Crystal record: RuCo2Ir2ZnGa2 (P4mm)

RuCo2Ir2ZnGa2 was derived from FeIr4ZnGa2 (P4/mmm) by making a 1 + 1 superlattice of Ir and Co (001) planes, then replacing Fe by Ru.

How was it computed?
Structure relaxed by r2SCAN in our DFT code. Relaxed separately: the hybrid HSE06 (our DFT code), PBEsol (our DFT code) and the machine-learned potential MACE-MPA-0.

Computing times, on virtual CPUs of a shared AMD EPYC server
Method | k-points | One run
r2SCAN (our DFT code) | 9×9×6 | 3.6 min on 1 CPU
r2SCAN (VASP) | 9×9×6 | not given
PBEsol (our DFT code) | 9×9×6 | 2.2 min on 1 CPU
r2SCAN (our DFT code, second run) | 9×9×6 | 2.2 min on 1 CPU
r2SCAN+SOC (VASP) | 9×9×6 | not given
HSE06 (our DFT code) | 7×7×5 | 2.2 min on 8 CPUs
HISS (our DFT code) | 7×7×5 | 2.7 min on 8 CPUs
MACE-MPA-0 | n/a | under 1 s on 1 CPU
PBEsol+DMFT (w2dynamics) | 10×10×8 | not given
One run is the wall time to compute the 8-atom cell from scratch, at fixed geometry with those k-points, plus any analysis of its bands, orbitals and charges, which differs between methods. DMFT's k-points and times are for primitive cells, which can have fewer atoms, and one run covers its bands and all the iterations of its loop.

r2SCAN tends to overstate a metal's moments. HSE06 tends to make a metal's bands too wide and its moments too large, so a GGA is often nearer to measurement. The density of states is a broadened average over interpolated bands, and can be 20% or more from the value at the Fermi level itself. Bulk RuCo2Ir2ZnGa2 was computed with parallel spins. At its relaxed geometry under PBEsol, one antiparallel start ends within 15 meV per magnetic atom, so the true order is left open.

Where are the atoms?
The crystal is tetragonal (P4mm). Its primitive cell in fractional coordinates:
a, b, c = 4.211, 4.211, 5.928 Å; α, β, γ = 90°, 90°, 90°
Ru 0 0 0.0344
Zn 0.5 0.5 0.4839
Ga 0 0 0.4899
Ga 0.5 0.5 0.0047
Co 0 0.5 0.2484
Co 0.5 0 0.2484
Ir 0 0.5 0.7452
Ir 0.5 0 0.7452

What does the calculation predict?
Property | Method and value
Formation energy (eV/atom) | r2SCAN gives −0.165, HSE06 gives −0.308, PBEsol gives −0.096, MACE-MPA-0 gives −0.109
Spin moment per atom (μB) | r2SCAN gives 0.58, HSE06 gives 0.62, PBEsol gives 0.51
Volume per atom (Å³) | r2SCAN gives 13.14, HSE06 gives 13.35, PBEsol gives 12.88, MACE-MPA-0 gives 13.35
Density of states at E_F (states/eV per atom) | r2SCAN gives 0.37, HSE06 gives 0.37, PBEsol gives 0.57

It has no band gap in r2SCAN. It has none in HSE06 or HISS either. Dynamical mean-field theory (PBEsol+DMFT in w2dynamics; U = 7.3 eV and J = 0.88 eV on Co d; U = 4.7 eV and J = 0.62 eV on Ru d) describes the paramagnet at 600 K. Such results depend on U and J. The paramagnet is a metal whose quasiparticles are damped, so its mass enhancement is rough. It has a mass enhancement of 2.2 and unscreened d moments of up to 0.8 μB.

What is known of its stability?
At 0 K, MACE-MPA-0 finds it unstable, with imaginary vibration at the zone centre (down to 45i cm⁻¹).